Relaxed structures: ScGe2TaO6

In ScGe2TaO6, every Sc atom was replaced by Al, La or Lu. Each began in the structure of ScGe2TaO6, and the atoms and the lattice relaxed within its symmetry.

AlGe2TaO6 (P4/mmm), unstable to distortion according to a learned potential, relaxed in PBEsol (VASP):
{"group": "P4/mmm", "cell": {"a": 3.861, "c": 7.661}, "sites": [["Al", "1d", 0.5, 0.5, 0.5], ["Ge", "2g", 0, 0, 0.3005], ["O", "2e", 0, 0.5, 0.5], ["O", "2f", 0, 0.5, 0], ["O", "2h", 0.5, 0.5, 0.2591], ["Ta", "1c", 0.5, 0.5, 0]]}

AlGe2TaO6 (P4/mmm), held on the lattice of ScGe2TaO6, relaxed in PBEsol (VASP):
{"group": "P4/mmm", "cell": {"a": 3.971, "c": 8.037}, "sites": [["Al", "1d", 0.5, 0.5, 0.5], ["Ge", "2g", 0, 0, 0.3061], ["O", "2e", 0, 0.5, 0.5], ["O", "2f", 0, 0.5, 0], ["O", "2h", 0.5, 0.5, 0.2564], ["Ta", "1c", 0.5, 0.5, 0]]}
